Relaxed structures: Cs2Te5

The amount of Ba in Cs2Te5 was varied, by putting it in place of one Cs atom (site 2 of 2) in cells of 28 and 14 atoms. In each cell the atoms and the lattice relaxed.

Cs2Te5 (Cmcm), relaxed in PBEsol (VASP):
{"group": "Cmcm", "cell": {"a": 9.384, "b": 11.921, "c": 10.108}, "sites": [["Cs", "4c", 0, 0.2063, 0.25], ["Cs", "4c", 0, 0.4373, 0.75], ["Te", "4c", 0, 0.1171, 0.75], ["Te", "16h", 0.2309, 0.1133, 0.5396]]}

Ba substituting for Cs (site 2 of 2) in Cs2Te5 (Cmcm), 12.5% Ba, relaxed in PBEsol (VASP):
{"group": "Imm2", "cell": {"a": 9.328, "b": 19.801, "c": 11.959}, "sites": [["Ba", "2a", 0, 0, 0.2031], ["Cs", "2a", 0, 0, 0.5699], ["Cs", "2b", 0, 0.5, 0.2042], ["Cs", "2b", 0, 0.5, 0.5549], ["Cs", "4d", 0, 0.2535, 0.4417], ["Cs", "4d", 0, 0.2536, 0.794], ["Te", "2a", 0, 0, 0.881], ["Te", "2b", 0, 0.5, 0.8771], ["Te", "4d", 0, 0.25, 0.1213], ["Te", "8e", 0.2241, 0.1369, 0.1188], ["Te", "8e", 0.2304, 0.1069, 0.8823], ["Te", "8e", 0.2331, 0.3548, 0.1155], ["Te", "8e", 0.2387, 0.3961, 0.8823]]}

Ba substituting for Cs (site 2 of 2) in Cs2Te5 (Cmcm), 25% Ba, relaxed in PBEsol (VASP):
14
Lattice="4.5997 -6.0067 0 4.5997 6.0067 0 0 0 9.7206" pbc="T T T"
Te 2.223 -1.515 0.367
Te 6.976 -1.515 0.367
Ba 4.6 -3.527 2.43
Cs 4.6 0.73 2.43
Te 4.6 4.487 2.43
Te 2.223 -1.515 4.493
Te 6.976 -1.515 4.493
Te 2.105 1.48 5.094
Te 7.094 1.48 5.094
Te 4.6 -4.479 7.29
Cs 4.6 -0.606 7.29
Cs 4.6 3.537 7.29
Te 2.105 1.48 9.487
Te 7.094 1.48 9.487
